Crystal record: Co3Al8 (C2/m)

The starting structure is that of Mo3Al8 (C2/m), with Mo replaced by Co.

How was it computed?
VASP relaxed the cell in LDA, with PBE PAW potentials (Al, Co), a 450 eV cutoff, Gaussian smearing of 0.1 eV. That geometry also served for r2SCAN (VASP). A copy was also relaxed with the machine-learned potential SevenNet-0.

Computing times, on virtual CPUs of a shared server
Method | k-points | One run
LDA (VASP) | 9×9×3 | 2.4 min on 1 CPU
r2SCAN (VASP) | 9×9×3 | 14 min on 1 CPU
SevenNet-0 | n/a | under 1 s on 1 CPU
One run is the wall time to compute the 11-atom cell from scratch, at fixed geometry with those k-points, plus any analysis of its bands, orbitals and charges, which differs between methods.

The density of states is a broadened average over interpolated bands, and can be 20% or more from the value at the Fermi level itself. The properties listed below are for a state with no moment on Co.

Where are the atoms?
The crystal is monoclinic, C2/m (No. 12), with a = 8.320 Å, b = 3.624 Å, c = 9.672 Å, β = 104.7°. Its sites are Al 4i (0.720, 0, 0.088), 4i (0.451, 0, 0.184), 4i (0.180, 0, 0.276), 4i (0.372, 0, 0.543); Co 2a (0, 0, 0), 4i (0.103, 0, 0.645).

What does the calculation predict?
Property | LDA | SevenNet-0 | r2SCAN
Formation energy (eV/atom) | −0.300 | −0.326 | n/a
Volume per atom (Å³) | 12.82 | 13.37 | n/a
Bulk modulus (GPa) | n/a | 125 | n/a
Density of states within 0.4 eV of E_F (states/eV per atom) | 0.42 | n/a | 0.36

It has no band gap in LDA, and the states at the Fermi level are mainly Co d. The force field EAM has no result, as it relaxes the parent to another structure.

What is known of its stability?
At 0 K, SevenNet-0 finds it unstable, with imaginary vibration in a supercell of 44 atoms (down to 52i cm⁻¹).